Relaxed structures: RuRh5Pd2

One point defect at a time was put into RuRh5Pd2: Rh vacancy (next to 8 Rh and 4 Ru); Pd-on-Rh antisite (next to 4 Pd, 6 Rh and 2 Ru); Rh-on-Pd antisite. The perfect cell has 32 atoms. Its lattice was held, and the atoms relaxed.

RuRh5Pd2 (I4/mmm), relaxed in r2SCAN:
{"group": "I4/mmm", "cell": {"a": 3.819, "c": 15.348}, "sites": [["Pd", "4e", 0, 0, 0.2514], ["Rh", "2b", 0, 0, 0.5], ["Rh", "8g", 0, 0.5, 0.1194], ["Ru", "2a", 0, 0, 0]]}

RuRh5Pd2 (I4/mmm), relaxed in PBEsol:
{"group": "I4/mmm", "cell": {"a": 3.798, "c": 15.247}, "sites": [["Pd", "4e", 0, 0, 0.2512], ["Rh", "2b", 0, 0, 0.5], ["Rh", "8g", 0, 0.5, 0.1199], ["Ru", "2a", 0, 0, 0]]}

RuRh5Pd2 (I4/mmm), relaxed in r2SCAN+D3(BJ):
{"group": "I4/mmm", "cell": {"a": 3.803, "c": 15.264}, "sites": [["Pd", "4e", 0, 0, 0.2513], ["Rh", "2b", 0, 0, 0.5], ["Rh", "8g", 0, 0.5, 0.1197], ["Ru", "2a", 0, 0, 0]]}

A neutral Rh vacancy (next to 8 Rh and 4 Ru) in RuRh5Pd2 (I4/mmm), 32-atom cell, relaxed in r2SCAN:
{"group": "C2/m", "cell": {"a": 10.802, "b": 10.802, "c": 8.135, "beta": 109.39}, "sites": [["Pd", "4i", 0.1232, 0, 0.4952], ["Pd", "4i", 0.1255, 0.5, 0.4992], ["Pd", "8j", 0.1258, 0.2493, 0.5032], ["Rh", "2b", 0, 0.5, 0], ["Rh", "4e", 0.25, 0.25, 0], ["Rh", "8j", 0.0634, 0.1222, 0.768], ["Rh", "8j", 0.0653, 0.3752, 0.7595], ["Rh", "8j", 0.1791, 0.1212, 0.2295], ["Rh", "8j", 0.1848, 0.3743, 0.2424], ["Ru", "4g", 0, 0.2492, 0], ["Ru", "4i", 0.2488, 0, 0.9964]]}

A neutral Rh vacancy (next to 8 Rh and 4 Ru) in RuRh5Pd2 (I4/mmm), 32-atom cell, relaxed in PBEsol:
{"group": "C2/m", "cell": {"a": 10.743, "b": 10.743, "c": 8.083, "beta": 109.41}, "sites": [["Pd", "4i", 0.1235, 0, 0.4959], ["Pd", "4i", 0.1255, 0.5, 0.4995], ["Pd", "8j", 0.1258, 0.2494, 0.5032], ["Rh", "2b", 0, 0.5, 0], ["Rh", "4e", 0.25, 0.25, 0], ["Rh", "8j", 0.0633, 0.1224, 0.7663], ["Rh", "8j", 0.0649, 0.3752, 0.7588], ["Rh", "8j", 0.1798, 0.1216, 0.2316], ["Rh", "8j", 0.185, 0.3744, 0.2428], ["Ru", "4g", 0, 0.2492, 0], ["Ru", "4i", 0.2489, 0, 0.9971]]}

A neutral Rh vacancy (next to 8 Rh and 4 Ru) in RuRh5Pd2 (I4/mmm), 32-atom cell, relaxed in r2SCAN+D3(BJ):
{"group": "C2/m", "cell": {"a": 10.756, "b": 10.756, "c": 8.092, "beta": 109.41}, "sites": [["Pd", "4i", 0.1233, 0, 0.4956], ["Pd", "4i", 0.1256, 0.5, 0.4994], ["Pd", "8j", 0.1258, 0.2492, 0.503], ["Rh", "2b", 0, 0.5, 0], ["Rh", "4e", 0.25, 0.25, 0], ["Rh", "8j", 0.0633, 0.1221, 0.7677], ["Rh", "8j", 0.0651, 0.3752, 0.7589], ["Rh", "8j", 0.1792, 0.1211, 0.23], ["Rh", "8j", 0.1849, 0.3743, 0.2429], ["Ru", "4g", 0, 0.249, 0], ["Ru", "4i", 0.2487, 0, 0.9964]]}

A neutral Pd-on-Rh antisite (next to 4 Pd, 6 Rh and 2 Ru) in RuRh5Pd2 (I4/mmm), 32-atom cell, relaxed in r2SCAN:
32
Lattice="0 -7.6382 0 7.6382 0 0 -1.9096 -1.9096 7.6741" pbc="T T T"
Rh 1.895 -7.651 1.833
Rh 5.743 -7.651 1.832
Rh 0 -5.728 1.831
Rh 1.896 -3.807 1.832
Rh 5.743 -3.806 1.832
Rh 0 -1.911 1.824
Rh 3.819 -1.91 1.832
Pd 3.819 -5.728 1.871
Pd 1.896 -5.728 3.83
Pd 5.742 -5.728 3.825
Pd 1.908 -1.91 3.82
Pd 5.73 -1.911 3.816
Pd -0.001 -7.641 3.861
Pd 3.821 -7.646 3.866
Pd 0 -3.816 3.859
Pd 3.82 -3.811 3.863
Rh 5.73 -7.64 5.842
Rh 0.002 -5.729 5.843
Rh 3.818 -5.729 5.835
Rh 1.908 -3.817 5.845
Rh 5.73 -3.817 5.838
Rh 0.002 -1.909 5.84
Rh 3.817 -1.909 5.842
Rh 1.908 -7.64 5.851
Rh -0.018 -7.639 7.662
Rh 3.836 -7.637 7.659
Ru -1.908 -5.731 7.667
Ru 1.909 -5.706 7.657
Rh -0.005 -3.819 7.671
Rh 3.823 -3.82 7.668
Ru 1.91 -1.931 7.661
Ru 5.727 -1.908 7.671

A neutral Pd-on-Rh antisite (next to 4 Pd, 6 Rh and 2 Ru) in RuRh5Pd2 (I4/mmm), 32-atom cell, relaxed in PBEsol:
32
Lattice="0 -7.5962 0 7.5962 0 0 -1.899 -1.899 7.6233" pbc="T T T"
Rh 1.886 -7.608 1.828
Rh 5.71 -7.608 1.827
Rh 0 -5.697 1.826
Rh 1.886 -3.787 1.827
Rh 5.71 -3.786 1.827
Rh 0 -1.9 1.819
Rh 3.798 -1.899 1.827
Pd 3.798 -5.697 1.86
Pd -0.001 -7.599 3.833
Pd 3.799 -7.604 3.838
Pd 1.887 -5.697 3.805
Pd 5.709 -5.696 3.802
Pd 0 -3.796 3.831
Pd 3.799 -3.79 3.835
Pd 1.897 -1.899 3.797
Pd 5.698 -1.9 3.794
Rh 1.898 -7.598 5.804
Rh 5.698 -7.598 5.797
Rh 0.001 -5.698 5.797
Rh 3.797 -5.698 5.79
Rh 1.898 -3.796 5.8
Rh 5.699 -3.796 5.793
Rh 0.002 -1.899 5.795
Rh 3.797 -1.899 5.796
Rh -0.016 -7.597 7.612
Rh 3.814 -7.595 7.609
Ru -1.898 -5.699 7.617
Ru 1.898 -5.677 7.608
Rh -0.004 -3.798 7.621
Rh 3.801 -3.799 7.618
Ru 1.9 -1.918 7.612
Ru 5.696 -1.898 7.62

A neutral Pd-on-Rh antisite (next to 4 Pd, 6 Rh and 2 Ru) in RuRh5Pd2 (I4/mmm), 32-atom cell, relaxed in r2SCAN+D3(BJ):
32
Lattice="0 -7.6057 0 7.6057 0 0 -1.9014 -1.9014 7.6319" pbc="T T T"
Rh 1.888 -7.617 1.827
Rh 5.717 -7.617 1.826
Rh 0 -5.704 1.824
Rh 1.889 -3.792 1.826
Rh 5.717 -3.791 1.826
Rh 0 -1.902 1.818
Rh 3.803 -1.901 1.826
Pd 3.803 -5.704 1.863
Pd -0.002 -7.609 3.839
Pd 3.804 -7.614 3.844
Pd 1.888 -5.704 3.809
Pd 5.718 -5.704 3.805
Pd 0 -3.8 3.836
Pd 3.803 -3.795 3.84
Pd 1.9 -1.902 3.8
Pd 5.706 -1.902 3.796
Rh 1.901 -7.607 5.815
Rh 5.705 -7.608 5.807
Rh 0.002 -5.705 5.807
Rh 3.802 -5.705 5.799
Rh 1.901 -3.801 5.81
Rh 5.705 -3.801 5.802
Rh 0.002 -1.901 5.804
Rh 3.801 -1.901 5.806
Rh -0.017 -7.607 7.62
Rh 3.819 -7.605 7.618
Ru -1.9 -5.706 7.625
Ru 1.901 -5.683 7.616
Rh -0.004 -3.802 7.629
Rh 3.806 -3.803 7.627
Ru 1.902 -1.922 7.62
Ru 5.703 -1.9 7.629

A neutral Rh-on-Pd antisite in RuRh5Pd2 (I4/mmm), 32-atom cell, relaxed in r2SCAN:
32
Lattice="0 -7.6382 0 7.6382 0 0 -1.9096 -1.9096 7.6741" pbc="T T T"
Ru 0 -7.638 0.004
Rh 1.91 -5.728 0.004
Rh 5.728 -5.728 0
Rh 1.91 -1.91 0
Rh 5.728 -1.91 0.012
Rh 1.911 -7.64 1.834
Rh 5.727 -7.638 1.836
Rh -0.002 -5.727 1.834
Rh 3.82 -5.714 1.844
Rh 1.924 -3.818 1.844
Rh 5.714 -3.819 1.846
Rh 0 -1.911 1.836
Rh 3.82 -1.924 1.846
Pd 1.922 -5.716 3.816
Pd 5.716 -5.716 3.815
Pd 1.922 -1.922 3.815
Pd 5.716 -1.922 3.815
Pd 0 -7.638 3.858
Pd 3.819 -7.638 3.857
Pd 0 -3.819 3.857
Rh 3.819 -3.819 3.87
Rh 1.91 -7.639 5.84
Rh 5.729 -7.639 5.841
Rh 0 -5.728 5.84
Rh 3.82 -5.714 5.825
Rh 1.924 -3.818 5.825
Rh 5.714 -3.818 5.827
Rh -0.001 -1.91 5.841
Rh 3.82 -1.924 5.827
Ru 1.91 -5.728 7.665
Ru 5.729 -5.728 7.67
Ru 1.91 -1.91 7.67

A neutral Rh-on-Pd antisite in RuRh5Pd2 (I4/mmm), 32-atom cell, relaxed in PBEsol:
32
Lattice="0 -7.5962 0 7.5962 0 0 -1.899 -1.899 7.6233" pbc="T T T"
Rh 1.9 -5.696 0.003
Rh 5.696 -5.697 0.001
Rh 1.9 -1.9 0.001
Rh 5.696 -1.9 0.01
Ru 0 0 0.003
Rh 1.9 -7.597 1.828
Rh 5.696 -7.596 1.83
Rh -0.001 -5.696 1.828
Rh 3.799 -5.683 1.838
Rh 1.913 -3.797 1.838
Rh 5.684 -3.798 1.84
Rh 0 -1.901 1.83
Rh 3.799 -1.913 1.84
Pd 0 -7.596 3.83
Pd 3.798 -7.596 3.829
Pd 1.911 -5.686 3.793
Pd 5.686 -5.686 3.793
Pd 0 -3.798 3.829
Rh 3.798 -3.798 3.84
Pd 1.91 -1.91 3.793
Pd 5.686 -1.91 3.793
Rh 1.899 -7.596 5.794
Rh 5.697 -7.597 5.796
Rh 0 -5.697 5.794
Rh 3.798 -5.684 5.781
Rh 1.912 -3.798 5.781
Rh 5.683 -3.797 5.782
Rh -0.001 -1.899 5.796
Rh 3.799 -1.913 5.782
Ru 1.899 -5.697 7.615
Ru 5.697 -5.697 7.62
Ru 1.899 -1.899 7.62

A neutral Rh-on-Pd antisite in RuRh5Pd2 (I4/mmm), 32-atom cell, relaxed in r2SCAN+D3(BJ):
32
Lattice="0 -7.6057 0 7.6057 0 0 -1.9014 -1.9014 7.6319" pbc="T T T"
Ru 0 -7.606 0.004
Rh 1.902 -5.703 0.003
Rh 5.703 -5.704 0.001
Rh 1.902 -1.902 0.001
Rh 5.704 -1.902 0.012
Rh 1.903 -7.607 1.828
Rh 5.702 -7.606 1.83
Rh -0.002 -5.703 1.828
Rh 3.804 -5.691 1.837
Rh 1.915 -3.802 1.837
Rh 5.69 -3.803 1.839
Rh 0 -1.903 1.83
Rh 3.803 -1.915 1.839
Pd 0 -7.605 3.836
Pd 3.803 -7.606 3.834
Pd 1.914 -5.692 3.796
Pd 5.692 -5.692 3.795
Pd 0 -3.803 3.834
Rh 3.803 -3.803 3.847
Pd 1.914 -1.914 3.795
Pd 5.692 -1.914 3.796
Rh 1.902 -7.606 5.803
Rh 5.704 -7.606 5.805
Rh 0 -5.704 5.803
Rh 3.803 -5.691 5.79
Rh 1.915 -3.802 5.79
Rh 5.69 -3.802 5.791
Rh -0.001 -1.902 5.805
Rh 3.804 -1.916 5.791
Ru 1.901 -5.704 7.623
Ru 5.704 -5.704 7.627
Ru 1.902 -1.902 7.627
